Relaxed structures: GaS

In GaS, one S atom in 14 was replaced by Mo, Ru or Ir. All runs used one cell of 28 atoms, in which the atoms and the lattice relaxed.

Mo substituting for S in GaS (R-3m), 1 in 14, spin-polarized, relaxed in r2SCAN+rVV10:
{"group": "R3", "cell": {"a": 9.544, "c": 22.094}, "sites": [["Ga", "3a", 0, 0, 0.5225], ["Ga", "3a", 0, 0, 0.6305], ["Ga", "9b", 0.0428, 0.2084, 0.2985], ["Ga", "9b", 0.0519, 0.2329, 0.1861], ["Ga", "9b", 0.1396, 0.712, 0.5117], ["Ga", "9b", 0.1448, 0.7189, 0.6214], ["Mo", "3a", 0, 0, 0.385], ["S", "3a", 0, 0, 0.7986], ["S", "9b", 0.0403, 0.2259, 0.466], ["S", "9b", 0.0501, 0.2373, 0.9999], ["S", "9b", 0.1383, 0.7107, 0.3376], ["S", "9b", 0.1488, 0.7185, 0.7999]]}

Mo substituting for S in GaS (R-3m), 1 in 14, spin-polarized, relaxed in rVV10:
{"group": "R3", "cell": {"a": 9.773, "c": 22.208}, "sites": [["Ga", "3a", 0, 0, 0.6538], ["Ga", "3a", 0, 0, 0.7631], ["Ga", "9b", 0.0435, 0.8049, 0.4422], ["Ga", "9b", 0.0528, 0.8127, 0.3312], ["Ga", "9b", 0.1532, 0.4336, 0.7659], ["Ga", "9b", 0.1678, 0.4581, 0.6512], ["Mo", "3a", 0, 0, 0.8979], ["S", "3a", 0, 0, 0.4886], ["S", "9b", 0.0411, 0.8038, 0.6145], ["S", "9b", 0.0527, 0.817, 0.1535], ["S", "9b", 0.1474, 0.4309, 0.9523], ["S", "9b", 0.1498, 0.4423, 0.4881]]}

Ru substituting for S in GaS (R-3m), 1 in 14, spin-polarized, relaxed in r2SCAN+rVV10:
{"group": "R3", "cell": {"a": 9.502, "c": 22.134}, "sites": [["Ga", "3a", 0, 0, 0.0914], ["Ga", "3a", 0, 0, 0.1993], ["Ga", "9b", 0.0435, 0.2147, 0.869], ["Ga", "9b", 0.0506, 0.2342, 0.7572], ["Ga", "9b", 0.1416, 0.7149, 0.0841], ["Ga", "9b", 0.1449, 0.7194, 0.1934], ["Ru", "3a", 0, 0, 0.9463], ["S", "3a", 0, 0, 0.3708], ["S", "9b", 0.0403, 0.2283, 0.0378], ["S", "9b", 0.051, 0.2376, 0.5735], ["S", "9b", 0.1397, 0.7123, 0.9099], ["S", "9b", 0.1469, 0.7172, 0.3724]]}

Ir substituting for S in GaS (R-3m), 1 in 14, relaxed in r2SCAN+rVV10:
{"group": "R3", "cell": {"a": 9.57, "c": 21.917}, "sites": [["Ga", "3a", 0, 0, 0.6591], ["Ga", "3a", 0, 0, 0.7685], ["Ga", "9b", 0.0481, 0.8078, 0.4395], ["Ga", "9b", 0.0499, 0.8107, 0.3287], ["Ga", "9b", 0.1474, 0.4316, 0.766], ["Ga", "9b", 0.1646, 0.4541, 0.6532], ["Ir", "3a", 0, 0, 0.9192], ["S", "3a", 0, 0, 0.4854], ["S", "9b", 0.0436, 0.8077, 0.615], ["S", "9b", 0.049, 0.8126, 0.1508], ["S", "9b", 0.1425, 0.4343, 0.4856], ["S", "9b", 0.1452, 0.4303, 0.9504]]}

Ir substituting for S in GaS (R-3m), 1 in 14, relaxed in rVV10:
{"group": "R3", "cell": {"a": 9.772, "c": 22.164}, "sites": [["Ga", "3a", 0, 0, 0.8016], ["Ga", "3a", 0, 0, 0.9116], ["Ga", "9b", 0.0473, 0.8076, 0.5828], ["Ga", "9b", 0.0497, 0.8111, 0.4713], ["Ga", "9b", 0.1469, 0.431, 0.9092], ["Ga", "9b", 0.1626, 0.4518, 0.7956], ["Ir", "3a", 0, 0, 0.0625], ["S", "3a", 0, 0, 0.6291], ["S", "9b", 0.0423, 0.8073, 0.7574], ["S", "9b", 0.049, 0.8127, 0.2942], ["S", "9b", 0.1433, 0.4342, 0.6289], ["S", "9b", 0.1456, 0.4312, 0.0924]]}
